Cu3Si4O12 (Im-3)

This crystal was modelled from Cu3Sn4O12 (Im-3) by replacing Sn by Si.

How was it computed?
VASP relaxed the cell in r2SCAN, with PBE PAW potentials (O, Si, Cu), a 520 eV cutoff, Gaussian smearing of 0.1 eV. That geometry also served for WC (GPAW). A copy was also relaxed with PBEsol (VASP) and the machine-learned potential SevenNet-l3i5.

Computing times, on virtual CPUs of a shared Intel Xeon server
Method | k-points | One run
r2SCAN (VASP) | 6×6×6 | not given
r2SCAN (GPAW) | 6×6×6 | 25 min on 8 CPUs
PBEsol (VASP) | 6×6×6 | not given
WC (GPAW) | 6×6×6 | 3.5 min on 8 CPUs
r2SCAN+rVV10 (VASP) | 6×6×6 | not given
HSE06 (VASP) | 3×3×3 | not given
SevenNet-l3i5 | n/a | 2.1 s on 1 CPU
One run is the wall time to compute the 19-atom cell from scratch, at fixed geometry with those k-points, plus any analysis of its bands, orbitals and charges, which differs between methods.

r2SCAN tends to overstate a metal's moments. The density of states is a broadened average over interpolated bands, and can be 20% or more from the value at the Fermi level itself. The spins were started parallel, and another order may lie lower.

Where are the atoms?
The crystal is cubic, Im-3 (No. 204), with a = 6.835 Å. Its sites are O 24g (0, 0.192, 0.303); Cu 6b (0, 0, 1/2); Si 8c (1/4, 1/4, 1/4).

What does the calculation predict?
Formation energy (eV/atom): r2SCAN gives −1.964, PBEsol gives −1.870, SevenNet-l3i5 gives −1.705
Spin moment per atom (μB): r2SCAN gives 0.05, PBEsol gives 0.05, WC gives 0.05
Volume per atom (Å³): r2SCAN gives 8.40, PBEsol gives 8.44, SevenNet-l3i5 gives 8.53
Bulk modulus (GPa): SevenNet-l3i5 gives 224
Density of states within 0.4 eV of E_F (states/eV per atom): r2SCAN gives 0.24, PBEsol gives 0.34, WC gives 0.33

It has no band gap in r2SCAN, and the states at the Fermi level are mainly O p and Cu d.

What is known of its stability?
At 0 K, SevenNet-l3i5 finds no imaginary vibration at the zone centre.